Triclinic Mg4As7P from first principles

This crystal was modelled from MgP2 (Pna21) by replacing 87.5% of the P by As in an ordered pattern.

How was it computed?
Structure relaxed by r2SCAN in the program VASP. Relaxed separately: the hybrid HSE06 (VASP) and PBEsol (VASP).

Computing times, on virtual CPUs of a shared Intel Xeon server
Method | k-points | One run
r2SCAN (VASP) | 3×5×5 | not given
PBEsol (VASP) | 3×5×5 | not given
GLLB-SC (GPAW) | 3×5×5 | 3.8 min on 2 CPUs
TASK (GPAW) | 3×5×5 | 7.3 min on 6 CPUs
HSE06 (VASP) | 2×3×3 | not given
One run is the wall time to compute the 12-atom cell from scratch, at fixed geometry with those k-points, plus any analysis of its bands, orbitals and charges, which differs between methods. Semilocal runs correct the energies, forces and stresses of HSE06 (VASP) for a coarse k-mesh, and a single run's time leaves them out.

The formation energy's elemental references include orthorhombic P. The HSE06 k-mesh is coarse, which can put its gap about 0.05 eV off.

Where are the atoms?
data_Mg4As7P
_symmetry_space_group_name_H-M 'P1'
_symmetry_Int_Tables_number 1
_cell_length_a 5.556
_cell_length_b 5.58
_cell_length_c 10.206
_cell_angle_alpha 90.03
_cell_angle_beta 90.14
_cell_angle_gamma 90.01
loop_
_atom_site_label
_atom_site_fract_x
_atom_site_fract_y
_atom_site_fract_z
Mg1 0.0066 0.8924 0.8578
Mg2 0.4956 0.0968 0.1418
Mg3 0.5001 0.3917 0.649
Mg4 0.9999 0.6076 0.3513
As1 0.8503 0.2623 0.9961
P1 0.35 0.737 0.0039
As2 0.3516 0.7532 0.5031
As3 0.8513 0.2444 0.4968
As4 0.6532 0.5707 0.872
As5 0.1705 0.447 0.1285
As6 0.1638 0.0572 0.6327
As7 0.6619 0.9397 0.3671

What is known of its stability?
At 0 K, PBEsol finds no imaginary vibration at the zone centre. Its r2SCAN energy of mixing from MgP2 and MgAs2 in the Pna21 structure is +7 meV/atom.

What does the calculation predict?
Property | Method and value
Band gap (eV) | r2SCAN gives 1.38, HSE06 gives 1.83, PBEsol gives 1.05
Formation energy (eV/atom) | r2SCAN gives −0.402, HSE06 gives −0.397, PBEsol gives −0.244
Volume per atom (Å³) | r2SCAN gives 26.37, HSE06 gives 26.36, PBEsol gives 26.33
Mean static permittivity | PBEsol gives 10.9

In r2SCAN the gap is indirect; the valence edge is mainly As p; the conduction edge is mainly As p and As s.